InAl3BN5 (Cm)

This crystal was built from GaAl3BN5 (Cm; itself made from AlN by substitution) by replacing Ga by In.

Structure relaxed by HSE06 in the program VASP. Also run on that structure: SCAN (VASP). Relaxed separately: r2SCAN (VASP) and the machine-learned potential PET-OMat-S.

Computing times, on virtual CPUs of a shared Intel Xeon server
Method | k-points | One run
HSE06 (VASP) | 5×5×5 | 16 min on 16 CPUs
r2SCAN (VASP) | 8×8×8 | 4.3 min on 2 CPUs
SCAN (VASP) | 8×8×8 | 11 min on 1 CPU
v2-sregTM (VASP) | 8×8×8 | 5.5 min on 1 CPU
PET-OMat-S | n/a | under 1 s on 1 CPU
One run is the wall time to compute the 10-atom cell from scratch, at fixed geometry with those k-points, plus any analysis of its bands, orbitals and charges, which differs between methods. Semilocal runs correct the energies, forces and stresses of HSE06 (VASP) for a coarse k-mesh, and a single run's time leaves them out.

A machine-learned potential finds that this structure, once disturbed, distorts and gains at least 44 meV per atom. The HSE06 k-mesh is coarse, which can put its gap about 0.05 eV off.

The crystal is monoclinic (Cm). Its primitive cell in extended XYZ format, in Å:
10
Lattice="0 -3.0579 0 -5.0395 1.5289 -0.0173 -1.3964 1.5289 -6.6214" pbc="T T T"
B -4.146 1.529 -5.323
N -0.407 -1.529 -0.808
N -5.118 1.529 -4.115
N -4.526 0 -6.167
N -2.519 0 -2.271
N -2.598 1.529 -4.978
Al -6.393 0 -6.489
Al -2.22 -1.529 -1.196
Al -1.964 0 -4.067
In -4.595 0 -2.749

Al has 4 N at 1.85 to 1.94 Å; In has 4 N at 2.10 to 2.13 Å; B has 4 N at 1.55 to 1.79 Å.

Property | Method and value
Band gap (eV) | HSE06 gives 3.49, r2SCAN gives 2.65, SCAN gives 2.67
Formation energy (eV/atom) | HSE06 gives −0.957, r2SCAN gives −1.078, PET-OMat-S gives −0.902
Volume per atom (Å³) | HSE06 gives 10.20, r2SCAN gives 10.27, PET-OMat-S gives 10.49
Harmonic-mean electron mass (m_e) | r2SCAN gives 0.346

In HSE06 the gap is nearly direct.

At 0 K, PET-OMat-S finds it unstable, with imaginary vibration at the zone centre (down to 278i cm⁻¹).